Relaxed structures: InAlAsSb

One point defect at a time was put into InAlAsSb: Al vacancy; In-on-Sb antisite; Al interstitial. The perfect cell has 32 atoms. Its lattice was held, and the atoms relaxed.

A neutral Al vacancy in InAlAsSb (Pmm2), 32-atom cell, relaxed in PBE (VASP):
{"group": "Fmm2", "cell": {"a": 17.416, "b": 17.6, "c": 12.382}, "sites": [["Al", "4a", 0, 0, 0.2566], ["Al", "8b", 0.25, 0.25, 0.2588], ["Al", "8c", 0, 0.2443, 0.7533], ["Al", "8d", 0.2479, 0, 0.2642], ["As", "8d", 0.1218, 0, 0.3684], ["As", "8d", 0.1231, 0, 0.8517], ["As", "16e", 0.1236, 0.2499, 0.3656], ["In", "16e", 0.1166, 0.1252, 0.496], ["In", "16e", 0.1267, 0.1208, 0.9832], ["Sb", "8c", 0, 0.1038, 0.6573], ["Sb", "8c", 0, 0.1265, 0.1302], ["Sb", "16e", 0.2487, 0.124, 0.6345]]}

A neutral In-on-Sb antisite in InAlAsSb (Pmm2), 32-atom cell, relaxed in PBE (VASP):
{"group": "Fmm2", "cell": {"a": 17.416, "b": 17.6, "c": 12.382}, "sites": [["Al", "8c", 0, 0.1265, 0.3771], ["Al", "8c", 0, 0.1293, 0.8929], ["Al", "16e", 0.2473, 0.1239, 0.8833], ["As", "16e", 0.1246, 0.1256, 0.4837], ["As", "16e", 0.1264, 0.1268, 0.9962], ["In", "4a", 0, 0, 0.7864], ["In", "8d", 0.1054, 0, 0.6025], ["In", "8d", 0.1312, 0, 0.1186], ["In", "16e", 0.1266, 0.2468, 0.6168], ["Sb", "4a", 0, 0, 0.2573], ["Sb", "8b", 0.25, 0.25, 0.2628], ["Sb", "8c", 0, 0.2478, 0.7575], ["Sb", "8d", 0.2347, 0, 0.7566]]}
